Relaxed structures: GeC5Si2

Films of GeC5Si2 with (010) faces were cut to different thicknesses. Each has the bulk's composition, and bare surfaces. Indices refer to the conventional cell of the ordered crystal (Cm). The in-plane lattice was held at the bulk's, and all atoms relaxed.

The (010) surface of GeC5Si2 (Cm), 4.5 Å film, relaxed in r2SCAN (VASP):
24
Lattice="5.222 -0.0015 0 -1.6058 9.7327 0 0 0 16.0021" pbc="T T F"
C 0.922 2.566 6.428
Ge 0.959 0.677 6.496
C 4.02 4.897 6.46
C 2.615 6.974 6.575
Si 4.5 3.185 6.685
Si 1.099 7.901 6.672
C 2.83 5.57 6.839
C 1.051 9.678 7.209
C 5.013 0.021 8.001
C 3.686 0.704 8.001
C 3.542 2.218 8.001
Si 1.836 3.007 8.001
C 2.016 4.908 8.001
Ge 0.048 5.418 8.001
C -0.043 7.292 8.001
Si 3.459 7.873 8.001
C 1.051 9.678 8.793
C 2.83 5.57 9.164
Si 4.5 3.185 9.317
Si 1.099 7.901 9.33
C 2.615 6.974 9.427
Ge 0.959 0.677 9.506
C 4.02 4.897 9.542
C 0.922 2.566 9.574

The (010) surface of GeC5Si2 (Cm), 4.5 Å film, relaxed in PBE (Quantum ESPRESSO):
24
Lattice="5.2483 0.0001 0 -1.6109 9.7768 0 0 0 16.0021" pbc="T T F"
C 0.928 2.584 6.415
Ge 0.967 0.679 6.482
C 4.037 4.923 6.465
C 2.631 6.997 6.579
Si 4.519 3.197 6.675
Si 1.103 7.939 6.653
C 2.842 5.593 6.843
C 1.063 9.722 7.215
C 5.037 0.029 8.001
C 3.708 0.711 8.001
C 3.561 2.222 8.001
Si 1.844 3.021 8.001
C 2.03 4.931 8.001
Ge 0.059 5.448 8.001
C -0.038 7.334 8.001
Si 3.479 7.917 8.001
C 1.063 9.722 8.787
C 2.842 5.593 9.16
Si 4.519 3.197 9.328
Si 1.103 7.939 9.349
C 2.631 6.997 9.423
Ge 0.967 0.679 9.52
C 4.037 4.923 9.537
C 0.928 2.584 9.587

The (010) surface of GeC5Si2 (Cm), 6.0 Å film, relaxed in r2SCAN (VASP):
32
Lattice="5.222 -0.0015 0 -1.6058 9.7327 0 0 0 17.5031" pbc="T T F"
C 0.846 2.488 6.157
Ge 1.013 0.682 6.53
Si 4.468 3.193 6.531
C 4.042 4.917 6.527
C 2.67 6.989 6.669
C 2.764 0.004 6.797
C 2.749 5.524 6.882
Si 1.217 7.947 6.875
C 3.7 0.733 7.53
C 1.789 4.79 7.543
Si 1.8 2.979 7.679
C 3.519 2.207 7.787
C 4.987 0.012 7.877
Ge 0.032 5.506 7.887
Si 3.515 7.859 8.026
C 0.061 7.42 8.164
C 0.864 2.553 9.34
Si 4.318 2.992 9.477
Ge 0.834 0.64 9.616
C 4.184 4.879 9.626
C 2.716 7.073 9.716
Si 0.997 7.845 9.824
C 2.897 5.599 9.973
C 0.986 9.656 9.96
C 3.552 0.657 10.621
Si 2.02 3.081 10.629
C 1.961 4.871 10.706
C 3.473 2.122 10.835
C 4.844 0.051 10.976
Ge 0.21 5.548 10.973
Si 3.665 8.059 10.972
C 0.043 7.354 11.346

The (010) surface of GeC5Si2 (Cm), 6.0 Å film, relaxed in PBE (Quantum ESPRESSO):
32
Lattice="5.2483 0.0001 0 -1.6109 9.7768 0 0 0 17.5031" pbc="T T F"
C 0.856 2.504 6.13
Ge 1.017 0.679 6.502
Si 4.495 3.21 6.52
C 4.056 4.943 6.518
C 2.687 7.015 6.667
C 2.78 0.008 6.803
C 2.764 5.55 6.868
Si 1.226 7.985 6.867
C 3.723 0.74 7.529
C 1.797 4.809 7.523
Si 1.812 2.989 7.671
C 3.541 2.212 7.782
C 5.006 0.019 7.873
Ge 0.033 5.53 7.888
Si 3.532 7.901 8.032
C 0.064 7.458 8.166
C 0.87 2.569 9.337
Si 4.338 3.012 9.471
Ge 0.838 0.642 9.615
C 4.201 4.907 9.63
C 2.736 7.101 9.721
Si 1.006 7.877 9.832
C 2.917 5.629 9.974
C 0.992 9.697 9.98
C 3.569 0.661 10.635
Si 2.032 3.096 10.636
C 1.975 4.897 10.7
C 3.492 2.126 10.836
C 4.861 0.055 10.985
Ge 0.211 5.567 11.001
Si 3.69 8.098 10.983
C 0.051 7.392 11.373

The (010) surface of GeC5Si2 (Cm), 7.5 Å film, relaxed in r2SCAN (VASP):
40
Lattice="5.222 -0.0015 0 -1.6058 9.7327 0 0 0 19.0041" pbc="T T F"
C 0.868 2.595 6.421
Ge 1.014 0.748 6.643
C 4.009 4.857 6.586
C 2.659 6.951 6.603
Si 4.416 3.115 6.695
Si 1.193 7.952 6.701
C 1.125 9.725 6.94
C 2.819 5.558 6.973
Si 1.814 3.054 7.936
Ge 0.056 5.475 7.945
C 3.485 2.182 7.992
C 0.042 7.385 7.998
Si 3.512 7.845 7.955
C 3.371 9.727 7.963
C 3.555 0.619 8.053
C 1.987 4.926 8.072
C 2.873 0.079 9.502
Ge 0.922 0.627 9.502
C 0.895 2.573 9.502
Si 4.32 2.997 9.502
C 4.166 4.865 9.502
C 2.727 5.488 9.502
C 2.714 7.076 9.502
Si 1.038 7.914 9.502
C 1.987 4.926 10.932
C 3.555 0.619 10.951
C 3.485 2.182 11.012
C 0.042 7.385 11.006
Si 3.512 7.845 11.049
C 3.371 9.727 11.041
Si 1.814 3.054 11.068
Ge 0.056 5.475 11.06
C 2.819 5.558 12.032
C 1.125 9.725 12.064
Si 4.416 3.115 12.309
Si 1.193 7.952 12.303
Ge 1.014 0.748 12.361
C 4.009 4.857 12.418
C 2.659 6.951 12.401
C 0.868 2.595 12.583

The (010) surface of GeC5Si2 (Cm), 7.5 Å film, relaxed in PBE (Quantum ESPRESSO):
40
Lattice="5.2483 0.0001 0 -1.6109 9.7768 0 0 0 19.0041" pbc="T T F"
C 0.877 2.611 6.402
Ge 1.017 0.745 6.619
C 4.022 4.882 6.58
C 2.669 6.973 6.596
Si 4.44 3.13 6.687
Si 1.197 7.989 6.671
C 2.831 5.583 6.97
C 1.138 9.77 6.96
Si 1.827 3.07 7.929
Ge 0.063 5.501 7.939
C 3.505 2.183 7.987
C 0.043 7.428 7.991
Si 3.526 7.884 7.951
C 3.385 9.776 7.962
C 3.578 0.624 8.056
C 2.009 4.954 8.077
C 2.902 0.088 9.502
Ge 0.935 0.631 9.502
C 0.901 2.59 9.502
Si 4.343 3.017 9.502
C 4.177 4.893 9.502
C 2.738 5.51 9.502
C 2.726 7.095 9.502
Si 1.049 7.956 9.502
C 3.578 0.624 10.948
C 2.009 4.954 10.928
C 3.505 2.183 11.017
C 0.043 7.428 11.013
C 3.385 9.776 11.042
Si 1.827 3.07 11.075
Ge 0.063 5.501 11.065
Si 3.526 7.884 11.053
C 2.831 5.583 12.034
C 1.138 9.77 12.044
Si 4.44 3.13 12.317
Si 1.197 7.989 12.333
Ge 1.017 0.745 12.385
C 4.022 4.882 12.424
C 2.669 6.973 12.408
C 0.877 2.611 12.602
